Relaxed structures: Al5P3AsSb

In Al5P3AsSb, one As atom in 4 was replaced by N, S or Ge. All runs used one cell of 40 atoms, in which the atoms and the lattice relaxed.

N substituting for As in Al5P3AsSb (R3m), 1 in 4, relaxed in r2SCAN:
{"group": "R3m", "cell": {"a": 7.888, "c": 48.513}, "sites": [["Al", "3a", 0, 0, 0.0984], ["Al", "3a", 0, 0, 0.3006], ["Al", "3a", 0, 0, 0.5046], ["Al", "3a", 0, 0, 0.6954], ["Al", "3a", 0, 0, 0.8958], ["Al", "9b", 0.0035, 0.5018, 0.6978], ["Al", "9b", 0.0517, 0.5259, 0.5076], ["Al", "9b", 0.1674, 0.3349, 0.2365], ["Al", "9b", 0.1688, 0.3375, 0.427], ["Al", "9b", 0.1694, 0.3388, 0.6321], ["As", "9b", 0.0045, 0.5022, 0.8532], ["N", "3a", 0, 0, 0.8548], ["P", "3a", 0, 0, 0.0488], ["P", "3a", 0, 0, 0.252], ["P", "3a", 0, 0, 0.6463], ["P", "9b", 0.0022, 0.5011, 0.649], ["P", "9b", 0.1679, 0.3358, 0.3786], ["P", "9b", 0.1712, 0.3425, 0.5832], ["Sb", "3a", 0, 0, 0.4495], ["Sb", "9b", 0.0095, 0.5048, 0.4529]]}

N substituting for As in Al5P3AsSb (R3m), 1 in 4, relaxed in PBEsol:
{"group": "R3m", "cell": {"a": 7.86, "c": 48.456}, "sites": [["Al", "3a", 0, 0, 0.1993], ["Al", "3a", 0, 0, 0.4015], ["Al", "3a", 0, 0, 0.6041], ["Al", "3a", 0, 0, 0.8051], ["Al", "3a", 0, 0, 0.9952], ["Al", "9b", 0.0012, 0.5006, 0.5967], ["Al", "9b", 0.0047, 0.5024, 0.4067], ["Al", "9b", 0.0055, 0.5028, 0.2013], ["Al", "9b", 0.1688, 0.3377, 0.1356], ["Al", "9b", 0.1933, 0.3866, 0.3253], ["As", "9b", 0.1695, 0.3391, 0.9801], ["N", "3a", 0, 0, 0.6451], ["P", "3a", 0, 0, 0.2479], ["P", "3a", 0, 0, 0.451], ["P", "3a", 0, 0, 0.8541], ["P", "9b", 0.0028, 0.5014, 0.4551], ["P", "9b", 0.0096, 0.5048, 0.2502], ["P", "9b", 0.1679, 0.3357, 0.1844], ["Sb", "3a", 0, 0, 0.0503], ["Sb", "9b", 0.172, 0.344, 0.38]]}

S substituting for As in Al5P3AsSb (R3m), 1 in 4, relaxed in r2SCAN:
{"group": "R3m", "cell": {"a": 7.981, "c": 48.79}, "sites": [["Al", "3a", 0, 0, 0.0948], ["Al", "3a", 0, 0, 0.3012], ["Al", "3a", 0, 0, 0.5032], ["Al", "3a", 0, 0, 0.6967], ["Al", "3a", 0, 0, 0.9043], ["Al", "9b", 0.0006, 0.5003, 0.6973], ["Al", "9b", 0.0015, 0.5008, 0.9047], ["Al", "9b", 0.1668, 0.3335, 0.4268], ["Al", "9b", 0.1677, 0.3354, 0.6338], ["Al", "9b", 0.168, 0.3359, 0.8373], ["As", "9b", 0.1677, 0.3353, 0.1876], ["P", "3a", 0, 0, 0.0463], ["P", "3a", 0, 0, 0.2525], ["P", "3a", 0, 0, 0.648], ["P", "9b", 0.0008, 0.5004, 0.6488], ["P", "9b", 0.167, 0.334, 0.3786], ["P", "9b", 0.1674, 0.3349, 0.5849], ["S", "3a", 0, 0, 0.854], ["Sb", "3a", 0, 0, 0.4493], ["Sb", "9b", 0.0033, 0.5016, 0.4502]]}

S substituting for As in Al5P3AsSb (R3m), 1 in 4, relaxed in PBEsol:
{"group": "R3m", "cell": {"a": 7.967, "c": 48.667}, "sites": [["Al", "3a", 0, 0, 0.0949], ["Al", "3a", 0, 0, 0.3014], ["Al", "3a", 0, 0, 0.5031], ["Al", "3a", 0, 0, 0.6965], ["Al", "3a", 0, 0, 0.9043], ["Al", "9b", 0.0009, 0.5004, 0.6973], ["Al", "9b", 0.0015, 0.5008, 0.9049], ["Al", "9b", 0.1669, 0.3337, 0.4266], ["Al", "9b", 0.1676, 0.3352, 0.8373], ["Al", "9b", 0.1678, 0.3356, 0.6339], ["As", "9b", 0.1678, 0.3356, 0.1877], ["P", "3a", 0, 0, 0.0463], ["P", "3a", 0, 0, 0.2526], ["P", "3a", 0, 0, 0.6477], ["P", "9b", 0.0009, 0.5005, 0.6488], ["P", "9b", 0.1671, 0.3341, 0.3783], ["P", "9b", 0.1675, 0.3349, 0.5849], ["S", "3a", 0, 0, 0.8541], ["Sb", "3a", 0, 0, 0.4492], ["Sb", "9b", 0.0038, 0.5019, 0.4502]]}

Ge substituting for As in Al5P3AsSb (R3m), 1 in 4, spin-polarized, relaxed in r2SCAN:
{"group": "R3m", "cell": {"a": 7.963, "c": 49.479}, "sites": [["Al", "3a", 0, 0, 0.2], ["Al", "3a", 0, 0, 0.408], ["Al", "3a", 0, 0, 0.5966], ["Al", "3a", 0, 0, 0.803], ["Al", "3a", 0, 0, 0.9947], ["Al", "9b", 0.0003, 0.5002, 0.4069], ["Al", "9b", 0.0009, 0.5005, 0.8035], ["Al", "9b", 0.0014, 0.5007, 0.596], ["Al", "9b", 0.1673, 0.3345, 0.533], ["Al", "9b", 0.1694, 0.3389, 0.3282], ["As", "9b", 0.1676, 0.3353, 0.9793], ["Ge", "3a", 0, 0, 0.6458], ["P", "3a", 0, 0, 0.2479], ["P", "3a", 0, 0, 0.4554], ["P", "3a", 0, 0, 0.8506], ["P", "9b", 0.0005, 0.5003, 0.8512], ["P", "9b", 0.1669, 0.3338, 0.5807], ["P", "9b", 0.1669, 0.3338, 0.7878], ["Sb", "3a", 0, 0, 0.0493], ["Sb", "9b", 0.0031, 0.5015, 0.0495]]}

Ge substituting for As in Al5P3AsSb (R3m), 1 in 4, spin-polarized, relaxed in PBEsol:
{"group": "R3m", "cell": {"a": 7.946, "c": 49.391}, "sites": [["Al", "3a", 0, 0, 0.0918], ["Al", "3a", 0, 0, 0.3], ["Al", "3a", 0, 0, 0.5053], ["Al", "3a", 0, 0, 0.6971], ["Al", "3a", 0, 0, 0.9036], ["Al", "9b", 0.0013, 0.5007, 0.3004], ["Al", "9b", 0.0057, 0.5028, 0.505], ["Al", "9b", 0.1669, 0.3338, 0.4265], ["Al", "9b", 0.1673, 0.3345, 0.0298], ["Al", "9b", 0.1674, 0.3348, 0.2374], ["As", "9b", 0.0023, 0.5012, 0.8541], ["Ge", "3a", 0, 0, 0.8543], ["P", "3a", 0, 0, 0.0443], ["P", "3a", 0, 0, 0.252], ["P", "3a", 0, 0, 0.6494], ["P", "9b", 0.0004, 0.5002, 0.2526], ["P", "9b", 0.0005, 0.5003, 0.0454], ["P", "9b", 0.167, 0.334, 0.982], ["Sb", "3a", 0, 0, 0.4508], ["Sb", "9b", 0.1685, 0.3371, 0.7839]]}
